Relaxed structures: AgSnBi

Films of AgSnBi were cut with (11-20) or (10-11) faces. Each has the bulk's composition, and bare surfaces. Indices refer to the conventional cell of the ordered crystal (R-3m). The in-plane lattice was held at the bulk's, and all atoms relaxed.

AgSnBi (R-3m), relaxed in LDA (SIESTA):
{"group": "R-3m", "cell": {"a": 4.449, "c": 28.996}, "sites": [["Ag", "6c", 0, 0, 0.1892], ["Bi", "6c", 0, 0, 0.2926], ["Sn", "6c", 0, 0, 0.0946]]}

The (11-20) surface of AgSnBi (R-3m), 9.0 Å film, relaxed in r2SCAN (our DFT code):
24
Lattice="10.3593 0.0752 0 -2.0181 7.5462 0 0 0 19.7186" pbc="T T F"
Sn 6.385 2.934 6.288
Sn 1.956 4.687 6.288
Bi 0.896 1.852 6.631
Bi 7.445 5.77 6.631
Ag 3.68 2.556 7.193
Ag 4.661 5.066 7.193
Bi 8.437 2.355 8.48
Bi -0.096 5.266 8.48
Sn 2.565 0.63 8.806
Sn 5.776 6.991 8.806
Ag 5.545 1.406 8.889
Ag 2.796 6.215 8.889
Ag 3.805 2.442 10.83
Ag 4.536 5.179 10.83
Sn 6.785 3.218 10.913
Sn 1.556 4.403 10.913
Bi 0.913 1.493 11.239
Bi 7.428 6.128 11.239
Ag 5.67 1.293 12.525
Ag 2.671 6.329 12.525
Bi 8.454 1.996 13.088
Bi -0.113 5.625 13.088
Sn 2.965 0.914 13.431
Sn 5.376 6.707 13.431

The (11-20) surface of AgSnBi (R-3m), 9.0 Å film, relaxed in PBEsol (our DFT code):
24
Lattice="10.0096 0.0001 0 -2.0043 7.4946 0 0 0 19.7186" pbc="T T F"
Sn 6.266 2.901 6.44
Sn 1.739 4.594 6.44
Bi 0.845 1.69 6.564
Bi 7.16 5.804 6.564
Ag 3.568 2.475 7.123
Ag 4.437 5.02 7.123
Bi 8.379 2.222 8.579
Bi -0.374 5.273 8.579
Sn 2.519 0.636 8.841
Sn 5.486 6.858 8.841
Ag 5.402 1.361 8.878
Ag 2.603 6.134 8.878
Ag 3.605 2.387 10.841
Ag 4.4 5.108 10.841
Sn 6.489 3.111 10.878
Sn 1.517 4.384 10.878
Bi 0.629 1.525 11.139
Bi 7.377 5.969 11.139
Ag 5.44 1.272 12.596
Ag 2.566 6.222 12.596
Bi 8.162 2.057 13.155
Bi -0.157 5.437 13.155
Sn 2.741 0.847 13.279
Sn 5.264 6.648 13.279

The (10-11) surface of AgSnBi (R-3m), 11.5 Å film, relaxed in r2SCAN (our DFT code):
18
Lattice="10.3593 0.0645 0 -1.0091 4.3956 0 0 0 22.9359" pbc="T T F"
Bi 8.402 4.242 6.495
Sn 2.9 2.979 7.178
Ag 5.628 3.606 7.376
Sn 7.75 1.779 8.003
Bi 1.869 0.429 8.435
Ag 4.904 1.126 8.428
Bi 9.457 2.171 10.508
Ag 6.534 1.5 10.759
Sn 3.772 0.866 10.972
Sn 7.656 4.071 11.964
Ag 4.893 3.437 12.177
Bi 1.97 2.766 12.427
Bi 0.208 0.048 14.501
Ag 6.524 3.811 14.508
Sn 3.677 3.158 14.933
Ag 5.799 1.331 15.56
Sn 8.527 1.958 15.758
Bi 3.025 0.695 16.441

The (10-11) surface of AgSnBi (R-3m), 11.5 Å film, relaxed in PBEsol (our DFT code):
18
Lattice="10.0096 0.0001 0 -1.0022 4.3655 0 0 0 22.9359" pbc="T T F"
Bi 8.074 4.151 6.447
Sn 2.649 2.906 7.292
Ag 5.374 3.531 7.554
Sn 7.442 1.708 8.019
Bi 1.538 0.353 8.507
Ag 4.583 1.052 8.454
Bi 9.23 2.119 10.463
Ag 6.33 1.453 10.734
Sn 3.625 0.832 11.017
Sn 7.387 3.994 11.919
Ag 4.682 3.373 12.202
Bi 1.782 2.707 12.473
Bi 0.466 0.107 14.428
Ag 6.429 3.774 14.482
Sn 3.57 3.117 14.917
Ag 5.638 1.294 15.382
Sn 8.363 1.92 15.644
Bi 2.938 0.674 16.489
